Relaxed structures: In4AlAs3Sb2

Films of In4AlAs3Sb2 with (010) faces were cut to different thicknesses. Each has the bulk's composition, and bare surfaces. Indices refer to the conventional cell of the ordered crystal (Cm). The in-plane lattice was held at the bulk's, and all atoms relaxed.

In4AlAs3Sb2 (Cm), relaxed in r2SCAN:
{"group": "Cm", "cell": {"a": 22.849, "b": 4.378, "c": 6.176, "beta": 105.57}, "sites": [["Al", "2a", 0.0934, 0, 0.8331], ["As", "2a", 0.0058, 0, 0.9949], ["As", "2a", 0.0936, 0.5, 0.622], ["As", "2a", 0.4064, 0, 0.3991], ["In", "2a", 0.0037, 0.5, 0.2412], ["In", "2a", 0.1904, 0.5, 0.4623], ["In", "2a", 0.3043, 0, 0.0745], ["In", "2a", 0.4082, 0.5, 0.6444], ["Sb", "2a", 0.1919, 0, 0.1834], ["Sb", "2a", 0.3023, 0.5, 0.7949]]}

The (010) surface of In4AlAs3Sb2 (Cm), 4.4 Å film, relaxed in r2SCAN:
20
Lattice="22.0104 0.0009 0 -0.0125 6.1765 0 0 0 15.1826" pbc="T T F"
Sb 15.361 2.83 5.963
Sb 6.723 2.813 6.156
As 2.173 2.817 6.283
As 19.867 3.011 6.326
As 10.868 2.792 6.375
In 13.105 1.721 7.248
In 17.694 1.849 7.23
In 4.358 1.795 7.338
Al 8.881 1.752 7.313
In 21.981 1.787 7.276
In 15.357 4.884 7.845
In 2.094 4.809 7.934
Al 19.88 4.84 7.869
In 10.97 4.875 7.906
In 6.682 4.936 7.952
As 21.867 5.88 8.808
As 13.172 5.906 8.9
As 8.855 6.099 8.856
Sb 17.722 5.902 9.026
Sb 4.349 5.918 9.22

The (010) surface of In4AlAs3Sb2 (Cm), 4.4 Å film, relaxed in PBEsol:
20
Lattice="21.9117 0.0004 0 -0.0126 6.1486 0 0 0 15.1826" pbc="T T F"
Sb 15.294 2.811 5.971
Sb 6.691 2.796 6.151
As 2.161 2.803 6.271
As 19.779 2.986 6.302
As 10.821 2.78 6.352
In 17.617 1.846 7.249
Al 8.84 1.746 7.328
In 13.044 1.717 7.259
In 4.337 1.795 7.348
In 21.883 1.779 7.288
In 15.287 4.869 7.834
In 2.082 4.791 7.924
Al 19.79 4.82 7.854
In 6.655 4.92 7.934
In 10.921 4.854 7.894
As 21.771 5.854 8.831
As 13.111 5.878 8.911
As 8.817 6.061 8.881
Sb 17.641 5.87 9.031
Sb 4.332 5.885 9.211

The (010) surface of In4AlAs3Sb2 (Cm), 6.5 Å film, relaxed in r2SCAN:
30
Lattice="22.0104 0.0009 0 -0.0125 6.1765 0 0 0 17.3651" pbc="T T F"
Sb 6.798 3.098 6.106
Sb 15.318 3.154 6.063
As 10.849 3.021 6.347
As 2.111 3.081 6.26
As 19.915 3.239 6.436
In 4.363 1.849 6.813
In 13.053 1.699 6.889
In 21.995 1.709 6.932
In 17.707 1.884 6.861
Al 8.895 1.748 7.01
In 2.047 4.259 8.683
Al 19.933 4.311 8.683
In 6.783 4.399 8.683
In 10.928 4.353 8.683
In 15.301 4.372 8.683
Sb 4.368 5.912 8.683
As 13.112 5.925 8.683
Sb 17.722 5.896 8.683
As 21.903 5.872 8.683
As 8.865 6.122 8.683
Al 8.895 1.748 10.355
In 21.995 1.709 10.433
In 13.053 1.699 10.477
In 17.707 1.884 10.504
In 4.363 1.849 10.552
As 19.915 3.239 10.929
As 10.849 3.021 11.018
As 2.111 3.081 11.105
Sb 6.798 3.098 11.259
Sb 15.318 3.154 11.302

The (010) surface of In4AlAs3Sb2 (Cm), 6.5 Å film, relaxed in PBEsol:
30
Lattice="21.9117 0.0004 0 -0.0126 6.1486 0 0 0 17.3651" pbc="T T F"
Sb 6.761 3.093 6.111
Sb 15.25 3.147 6.069
As 10.803 3.024 6.339
As 2.103 3.078 6.258
As 19.823 3.232 6.426
In 4.342 1.843 6.842
In 12.997 1.701 6.914
In 17.622 1.884 6.894
In 21.897 1.709 6.955
Al 8.852 1.751 7.036
In 2.031 4.22 8.683
In 10.879 4.307 8.683
In 15.231 4.332 8.683
Al 19.847 4.262 8.683
In 6.764 4.355 8.683
As 21.804 5.84 8.683
Sb 4.352 5.865 8.683
As 13.051 5.89 8.683
Sb 17.646 5.854 8.683
As 8.832 6.073 8.683
Al 8.852 1.751 10.329
In 21.897 1.709 10.41
In 12.997 1.701 10.451
In 4.342 1.843 10.523
In 17.622 1.884 10.471
As 19.823 3.232 10.939
As 10.803 3.024 11.026
As 2.103 3.078 11.107
Sb 6.761 3.093 11.254
Sb 15.25 3.147 11.296

The (010) surface of In4AlAs3Sb2 (Cm), 8.7 Å film, relaxed in r2SCAN:
40
Lattice="22.0104 0.0009 0 -0.0125 6.1765 0 0 0 19.5477" pbc="T T F"
Sb 15.302 3.118 5.965
Sb 6.821 3.064 6.087
As 2.098 3.079 6.218
As 10.838 3.01 6.38
As 19.93 3.265 6.414
In 4.359 1.939 6.92
In 17.706 1.976 6.926
In 13.061 1.769 7.036
In 21.992 1.771 7.049
Al 8.895 1.797 7.177
In 15.314 4.526 8.441
In 2.049 4.39 8.525
In 6.767 4.543 8.521
Al 19.923 4.424 8.575
In 10.934 4.45 8.602
As 21.891 5.945 8.739
Sb 4.354 6.005 8.746
Sb 17.737 5.985 8.682
As 8.888 0 8.833
As 13.111 5.983 8.77
As 19.887 3.089 10.714
As 2.112 2.894 10.778
As 10.892 2.856 10.809
Sb 15.366 2.917 10.802
In 21.945 1.362 10.946
Sb 6.738 2.897 10.866
Al 8.924 1.335 10.973
In 13.06 1.303 11.023
In 17.778 1.456 11.027
In 4.315 1.437 11.106
Al 19.894 4.886 12.371
In 2.05 4.856 12.511
In 10.981 4.859 12.499
In 15.357 5.028 12.627
In 6.695 5.064 12.622
As 8.931 0.176 13.134
As 21.837 6.098 13.168
As 13.097 6.168 13.33
Sb 17.82 6.153 13.461
Sb 4.303 0.029 13.583

The (010) surface of In4AlAs3Sb2 (Cm), 8.7 Å film, relaxed in PBEsol:
40
Lattice="21.9117 0.0004 0 -0.0126 6.1486 0 0 0 19.5477" pbc="T T F"
Sb 15.236 3.101 5.98
Sb 6.787 3.057 6.095
As 2.087 3.068 6.218
As 10.79 3.009 6.374
As 19.841 3.249 6.397
In 4.339 1.941 6.955
In 17.626 1.974 6.966
In 13.001 1.775 7.069
In 21.894 1.77 7.081
Al 8.851 1.807 7.217
In 15.245 4.5 8.445
In 2.039 4.365 8.524
In 6.736 4.516 8.523
In 10.888 4.422 8.601
Al 19.834 4.386 8.568
Sb 17.659 5.948 8.698
As 21.793 5.912 8.753
Sb 4.336 5.973 8.758
As 13.054 5.954 8.783
As 8.837 6.133 8.85
As 19.799 3.059 10.698
As 10.843 2.838 10.795
As 2.104 2.879 10.765
Sb 6.709 2.873 10.849
Sb 15.298 2.899 10.789
In 21.85 1.348 10.946
Al 8.884 1.311 10.98
In 13.002 1.291 11.023
In 17.698 1.442 11.025
In 4.296 1.426 11.103
Al 19.8 4.882 12.33
In 2.039 4.849 12.479
In 10.932 4.844 12.467
In 6.663 5.048 12.581
In 15.289 5.016 12.592
As 8.891 0.175 13.151
As 21.739 6.083 13.174
As 13.037 6.142 13.33
Sb 17.737 6.132 13.453
Sb 4.286 0.027 13.567
